Crystal record: MgTiPt2 (P4/mmm)

This crystal was modelled from MgTaPt2 (P4/mmm) by replacing Ta by Ti.

Structure relaxed by r2SCAN in our DFT code. Relaxed separately: PBEsol (our DFT code) and the machine-learned potential PET-OMat-S.

Computing times, on virtual CPUs of a shared AMD EPYC server
Method | k-points | One run
r2SCAN (our DFT code) | 14×14×5 | 59 s on 1 CPU
PBEsol (our DFT code) | 14×14×5 | 35 s on 1 CPU
r2SCAN+SOC (VASP) | 14×14×5 | not given
r2SCAN+D3(BJ)-ATM (our DFT code) | 14×14×5 | 33 s on 1 CPU
SCAN+rVV10 (VASP) | 14×14×5 | not given
HSE06 (our DFT code) | 11×11×4 | 41 s on 6 CPUs
HISS (our DFT code) | 11×11×4 | 47 s on 6 CPUs
PET-OMat-S | n/a | under 1 s on 1 CPU
PBEsol+DMFT (w2dynamics) | 20×20×8 | not given
One run is the wall time to compute the 4-atom cell from scratch, at fixed geometry with those k-points, plus any analysis of its bands, orbitals and charges, which differs between methods. DMFT's k-points and times are for primitive cells, which can have fewer atoms, and one run covers its bands and all the iterations of its loop.

r2SCAN tends to overstate a metal's moments. The plasma energy is the unscreened one, from the bands' slopes on the Fermi surface, which was sampled on a fine grid of its own, and not on the k-mesh. It is not the plasmon's energy, which is shifted by transitions between bands. Among metals that have been measured, Drude fits to optical data mostly come within 10% of such values for simple and noble metals. They are up to about 40% lower for transition metals and their compounds, and lower still for strongly correlated ones. The mean over directions is a root mean square. Spin-orbit coupling can matter with Pt: in tests on metals with 5d elements, it lowered the plasma energy by 5% typically and 17% at most. The spins were started parallel, and another order may lie lower.

Property | Method and value
Formation energy (eV/atom) | r2SCAN gives −0.976, PBEsol gives −0.900, PET-OMat-S gives −0.889
Spin moment per atom (μB) | r2SCAN gives 0.15, PBEsol gives 0.07
Volume per atom (Å³) | r2SCAN gives 15.46, PBEsol gives 15.23, PET-OMat-S gives 15.85
Drude plasma energy (mean over directions), in eV | r2SCAN gives 4.87, PBEsol gives 5.00

It has no band gap in r2SCAN, and the states at the Fermi level are mainly Ti d and Pt d. It has none in HSE06 or HISS either. Dynamical mean-field theory (PBEsol+DMFT in w2dynamics; U = 3.7 eV and J = 0.57 eV on Ti d) describes the paramagnet at 600 K. Such results depend on U and J. The paramagnet is a Fermi liquid. It has a mass enhancement of 1.3 and no large unscreened d moment.

At 0 K, PBEsol finds no imaginary vibration at the zone centre.

Tetragonal, P4/mmm (No. 123), with a = 2.895 Å, c = 7.381 Å
Mg 1a (0, 0, 0)
Ti 1b (0, 0, 1/2)
Pt 2h (1/2, 1/2, 0.255)